Relaxed structures: Ge2SSe

One point defect at a time was put into Ge2SSe: S vacancy (site 3 of 4); Se vacancy (site 2 of 4); S-on-Se antisite (site 2 of 4). The perfect cell has 48 atoms. Its lattice was held, and the atoms relaxed.

Ge2SSe (Cm), relaxed in PBEsol:
{"group": "Cm", "cell": {"a": 6.651, "b": 3.84, "c": 25.933, "beta": 94.9}, "sites": [["Ge", "2a", 0.0014, 0, 0.0008], ["Ge", "2a", 0.0039, 0.5, 0.5108], ["Ge", "2a", 0.1274, 0, 0.3811], ["Ge", "2a", 0.1278, 0.5, 0.8806], ["Ge", "2a", 0.251, 0.5, 0.2512], ["Ge", "2a", 0.2541, 0, 0.7607], ["Ge", "2a", 0.3744, 0, 0.1209], ["Ge", "2a", 0.377, 0.5, 0.6304], ["S", "2a", 0.1833, 0.5, 0.0513], ["S", "2a", 0.1863, 0, 0.5611], ["S", "2a", 0.3097, 0, 0.9312], ["S", "2a", 0.4362, 0.5, 0.8112], ["Se", "2a", 0.0587, 0, 0.1772], ["Se", "2a", 0.0615, 0.5, 0.6868], ["Se", "2a", 0.312, 0.5, 0.4373], ["Se", "2a", 0.4354, 0, 0.3074]]}

Ge2SSe (Cm), relaxed in r2SCAN (doubtful: it relaxed to a cell whose proportions differ from the given one's by over 8%):
{"group": "Cm", "cell": {"a": 6.632, "b": 3.829, "c": 28.475, "beta": 94.45}, "sites": [["Ge", "2a", 0.0015, 0, 0.0044], ["Ge", "2a", 0.0047, 0.5, 0.5137], ["Ge", "2a", 0.128, 0.5, 0.8839], ["Ge", "2a", 0.1286, 0, 0.3853], ["Ge", "2a", 0.2521, 0.5, 0.2557], ["Ge", "2a", 0.2546, 0, 0.7638], ["Ge", "2a", 0.3754, 0, 0.1258], ["Ge", "2a", 0.3784, 0.5, 0.6348], ["S", "2a", 0.1823, 0.5, 0.0475], ["S", "2a", 0.1853, 0, 0.5565], ["S", "2a", 0.3088, 0, 0.927], ["S", "2a", 0.4354, 0.5, 0.8067], ["Se", "2a", 0.058, 0, 0.1742], ["Se", "2a", 0.061, 0.5, 0.6832], ["Se", "2a", 0.3112, 0.5, 0.4336], ["Se", "2a", 0.4347, 0, 0.304]]}

A neutral S vacancy (site 3 of 4) in Ge2SSe (Cm), 48-atom cell, relaxed in PBEsol:
47
Lattice="-5.7602 -3.3257 0 0 -6.6513 0 1.9201 1.1085 25.8381" pbc="T T T"
S -1.924 -5.54 1.79
S -3.84 -2.222 1.79
S -0.008 -2.222 1.784
Ge -3.843 -4.436 3.111
Ge -0.017 -4.438 3.101
Ge -1.931 -1.121 3.101
S -3.83 -6.652 4.922
S 0.005 -6.642 4.922
S -1.937 -3.336 4.909
Ge -1.934 -5.544 6.208
Ge -3.848 -2.229 6.208
Ge 0.009 -2.212 6.281
Se -1.934 -7.744 8.183
Se 0.006 -4.454 8.183
Se -3.823 -4.425 8.156
Ge -3.9 -6.617 9.644
Ge 0 -0.069 9.644
Ge -1.852 -3.287 9.674
S -3.826 -8.849 11.413
S -1.896 -5.54 11.413
Ge -0.002 -4.34 12.538
Ge -1.839 -1.157 12.538
Ge -3.816 -4.42 12.608
Se -3.81 -6.669 14.471
Se 0 -6.616 14.471
Se -1.954 -3.345 14.459
Ge 0.025 -2.203 15.891
Ge -3.846 -8.863 15.967
Ge -1.918 -5.551 15.967
Se -1.929 -7.76 17.843
Se -3.843 -4.436 17.844
Se -0.004 -4.442 17.843
Ge -3.834 -6.66 19.308
Ge -0.004 -6.642 19.308
Ge -1.931 -3.332 19.317
Se -1.927 -5.544 21.226
Se -3.845 -2.222 21.226
Se -0.008 -2.222 21.23
Ge -3.85 -4.44 22.695
Ge -0.008 -4.434 22.693
Ge -1.924 -1.116 22.693
S -3.844 -6.655 24.5
S -0.006 -6.653 24.5
S -1.929 -3.331 24.497
Ge -1.934 -5.547 25.813
Ge -0.009 -2.222 25.819
Ge 1.909 1.098 25.813

A neutral Se vacancy (site 2 of 4) in Ge2SSe (Cm), 48-atom cell, relaxed in PBEsol:
47
Lattice="-5.7602 -3.3257 0 0 -6.6513 0 1.9201 1.1085 25.8381" pbc="T T T"
S -1.921 -5.541 1.759
S -3.842 -2.218 1.754
S 0.001 -2.219 1.759
Ge -3.854 -4.445 3.076
Ge -0.016 -4.441 3.076
Ge -1.937 -1.118 3.081
S -3.832 -6.653 4.878
S -1.918 -3.317 4.878
S 0.002 0.001 4.877
Ge -1.928 -5.553 6.195
Ge -3.851 -2.223 6.197
Ge -0.013 -2.219 6.195
Se -3.841 -4.425 8.124
Se 0.008 -4.439 8.124
Se -1.903 -1.099 8.115
Ge 0.001 0.001 9.544
Ge -3.842 -6.652 9.615
Ge -1.922 -3.326 9.615
S -2.002 -5.482 11.412
S 0.012 -2.318 11.412
S -3.731 -2.154 11.403
Ge -3.804 -4.444 12.748
Ge 0.01 -4.398 12.748
Ge -1.938 -1.119 12.75
Se -3.835 -6.634 14.633
Se -1.903 -3.33 14.633
Ge -1.7 -5.669 15.929
Ge 0.001 -1.963 15.929
Ge -3.993 -2.306 15.955
Se -3.821 -4.45 17.831
Se -0.004 -4.41 17.831
Se -1.945 -1.123 17.835
Ge 0.007 0.004 19.247
Ge -3.846 -6.649 19.34
Ge -1.921 -3.332 19.34
Se -1.934 -5.541 21.209
Se -3.838 -2.216 21.212
Se -0.005 -2.23 21.209
Ge -3.838 -4.445 22.678
Ge -0.009 -4.427 22.678
Ge -1.939 -1.12 22.69
S -3.841 -6.657 24.473
S -1.925 -3.323 24.473
S -0.008 -0.004 24.478
Ge -1.932 -5.556 25.796
Ge -0.017 -2.221 25.796
Ge 1.903 1.099 25.795

A neutral Se vacancy (site 2 of 4) in Ge2SSe (Cm), 48-atom cell, relaxed in r2SCAN (doubtful: it relaxed to a cell whose proportions differ from the given one's by over 8%):
47
Lattice="-5.7435 -3.316 0 0 -6.632 0 1.9145 1.1053 28.3894" pbc="T T T"
S -1.91 -5.526 2.063
S -3.825 -2.209 2.063
S 0.003 -2.207 2.063
Ge -3.826 -4.419 3.286
Ge 0.003 -4.42 3.286
Ge -1.911 -1.104 3.288
S -3.83 -6.634 5.499
S -1.917 -3.316 5.499
S -0.003 -0.002 5.493
Ge -1.916 -5.53 6.717
Ge -3.834 -2.213 6.716
Ge -0.003 -2.21 6.717
Se -3.842 -4.424 9.029
Se -0.009 -4.432 9.029
Se -1.917 -1.107 9.028
Ge -3.838 -6.638 10.413
Ge -1.924 -3.321 10.413
Ge -0.009 -0.005 10.397
S -1.987 -5.504 12.671
S -0.017 -2.285 12.671
S -3.785 -2.185 12.674
Ge -3.841 -4.434 13.916
Ge -0.017 -4.426 13.916
Ge -1.934 -1.117 13.911
Se -3.849 -6.65 16.255
Se -1.941 -3.324 16.255
Ge -1.735 -5.636 17.371
Ge -4.088 -2.36 17.366
Ge -0.005 -2.001 17.371
Se -3.798 -4.412 19.682
Se 0.023 -4.399 19.682
Se -1.902 -1.098 19.71
Ge -3.811 -6.618 21.079
Ge -1.894 -3.308 21.079
Ge 0.021 0.012 21.057
Se -1.906 -5.515 23.398
Se -3.804 -2.196 23.396
Se 0.014 -2.209 23.398
Ge -3.813 -4.413 24.774
Ge 0.016 -4.412 24.774
Ge -1.902 -1.098 24.779
S -3.819 -6.626 27.01
S -1.905 -3.311 27.01
S 0.009 0.005 27.03
Ge -1.908 -5.52 28.239
Ge -3.819 -2.205 28.24
Ge 0.008 -2.208 28.239

A neutral S-on-Se antisite (site 2 of 4) in Ge2SSe (Cm), 48-atom cell, relaxed in PBEsol:
48
Lattice="-5.7602 -3.3257 0 0 -6.6513 0 1.9201 1.1085 25.8381" pbc="T T T"
S -1.924 -5.545 1.779
S -3.844 -2.219 1.778
S -0.004 -2.22 1.779
Ge -3.834 -4.431 3.084
Ge 0.006 -4.43 3.084
Ge -1.915 -1.106 3.084
S -3.845 -6.654 4.887
S -1.925 -3.328 4.887
S -0.005 -0.003 4.888
Ge -1.916 -5.541 6.19
Ge -3.837 -2.216 6.19
Ge 0.004 -2.215 6.19
Se -3.848 -4.435 8.111
Se -0.004 -4.441 8.111
Se -1.921 -1.109 8.111
Ge 0.001 0.001 9.541
Ge -3.839 -6.651 9.578
Ge -1.919 -3.325 9.578
S -1.956 -5.527 11.371
S -0.005 -2.256 11.371
S -3.812 -2.201 11.371
Ge -3.83 -4.437 12.67
Ge 0.002 -4.424 12.67
Ge -1.927 -1.112 12.67
Se -3.843 -6.653 14.535
Se -1.923 -3.328 14.535
S -0.003 -0.001 14.607
Ge -1.85 -5.581 15.954
Ge -3.905 -2.255 15.955
Ge 0.002 -2.137 15.954
Se -3.837 -4.439 17.872
Se -0.003 -4.429 17.872
Se -1.928 -1.113 17.871
Ge -3.837 -6.65 19.323
Ge -1.917 -3.324 19.323
Ge 0.003 0.002 19.322
Se -1.923 -5.544 21.245
Se -3.842 -2.218 21.245
Se -0.002 -2.219 21.245
Ge -3.836 -4.432 22.698
Ge 0.004 -4.432 22.698
Ge -1.916 -1.106 22.699
S -3.842 -6.653 24.505
S -1.923 -3.327 24.505
S -0.003 -0.002 24.505
Ge -1.914 -5.539 25.809
Ge -3.833 -2.213 25.809
Ge 0.006 -2.213 25.809

A neutral S-on-Se antisite (site 2 of 4) in Ge2SSe (Cm), 48-atom cell, relaxed in r2SCAN (doubtful: it relaxed to a cell whose proportions differ from the given one's by over 8%):
48
Lattice="-5.7435 -3.316 0 0 -6.632 0 1.9145 1.1053 28.3894" pbc="T T T"
S -1.914 -5.527 2.073
S -3.829 -2.211 2.073
S 0 -2.21 2.073
Ge -3.828 -4.421 3.296
Ge 0.001 -4.42 3.296
Ge -1.913 -1.105 3.296
S -3.83 -6.632 5.495
S -1.915 -3.316 5.495
S 0 0 5.493
Ge -1.913 -5.526 6.713
Ge -3.829 -2.21 6.713
Ge 0.001 -2.21 6.713
Se -3.834 -4.42 9.004
Se -0.001 -4.426 9.004
Se -1.912 -1.104 9.005
Ge -3.829 -6.632 10.39
Ge -1.914 -3.316 10.39
Ge 0 0 10.367
S -1.953 -5.506 12.615
S -0.001 -2.254 12.615
S -3.793 -2.19 12.615
Ge -3.81 -4.432 13.834
Ge 0 -4.4 13.834
Ge -1.934 -1.116 13.833
Se -3.83 -6.633 16.059
Se -1.916 -3.317 16.059
S -0.001 0 16.206
Ge -1.864 -5.556 17.427
Ge -3.88 -2.24 17.427
Ge 0 -2.152 17.427
Se -3.83 -4.422 19.732
Se -0.001 -4.422 19.732
Se -1.915 -1.105 19.732
Ge -3.829 -6.632 21.103
Ge -1.915 -3.316 21.103
Ge 0 0 21.107
Se -1.915 -5.526 23.428
Se -3.828 -2.21 23.428
Se 0 -2.211 23.428
Ge -3.829 -4.421 24.804
Ge 0 -4.421 24.804
Ge -1.914 -1.105 24.804
S -3.828 -6.632 27.037
S -1.914 -3.316 27.037
S 0 0 27.037
Ge -1.913 -5.526 28.259
Ge -3.828 -2.21 28.259
Ge 0.001 -2.21 28.259
